Tetragonal Ga7PBi6 from first principles

Ga7PBi6 was derived from Al7PSb6 (I-4m2; itself made from AlSb by substitution) by replacing Al by Ga, then replacing Sb by Bi.

We optimised the atoms and lattice with plane-wave r2SCAN, keeping the symmetry. For comparison we relaxed it with PBEsol, the machine-learned potential MACE-MPA-0 and the hybrid HISS.

Computing times, on virtual CPUs of a shared AMD EPYC server
Method | k-points | One run
r2SCAN | 7×7×7 | 2.6 min on 2 CPUs
PBEsol | 7×7×7 | 3 min on 1 CPU
r2SCAN+SOC | 7×7×7 | 2.3 min on 6 CPUs
HSE06 | 7×7×7 | 1.7 min on 16 CPUs
HISS | 7×7×7 | 95 s on 16 CPUs
MACE-MPA-0 | n/a | under 1 s on 1 CPU
One run is the wall time to compute the 14-atom cell from scratch, at fixed geometry with those k-points, plus any analysis of its bands, orbitals and charges, which differs between methods.

The formation energy's elemental references include orthorhombic P. HISS tends to make a metal's bands too wide and its moments too large, so a GGA is often nearer to measurement. HISS is a doubly range-separated hybrid on PBE, with exact exchange only at middle range. The density of states is a broadened average over interpolated bands, and can be 20% or more from the value at the Fermi level itself.

The crystal is tetragonal (I-4m2). Its primitive cell in POSCAR format:
Ga7PBi6
1.0
0 -4.3997 0
-4.3997 0 0
2.1998 -2.1998 -21.789
Ga P Bi
7 1 6
Direct
0.5743 0.4257 0.8515
0 0 0
0.4257 0.5743 0.1485
0.8515 0.1485 0.2969
0.2779 0.7221 0.4442
0.7221 0.2779 0.5558
0.1485 0.8515 0.7031
0.75 0.75 0.5
0.0371 0.4629 0.9258
0.4629 0.0371 0.0742
0.8887 0.6113 0.2226
0.3148 0.1852 0.3704
0.1852 0.3148 0.6296
0.6113 0.8887 0.7774

Property | r2SCAN | PBEsol | MACE-MPA-0 | HISS
Formation energy (eV/atom) | −0.039 | 0.038 | −0.015 | n/a
Volume per atom (Å³) | 30.13 | 29.83 | 30.73 | 29.42
Bulk modulus (GPa) | n/a | n/a | 45 | n/a
Density of states within 0.4 eV of E_F (states/eV per atom) | 0.09 | 0.14 | n/a | 0.04
Highest phonon at Γ (cm⁻¹) | 285 | 270 | 269 | n/a

It has no band gap in r2SCAN. It has none in HSE06 or HISS either.

At 0 K, r2SCAN finds no imaginary vibration at the zone centre.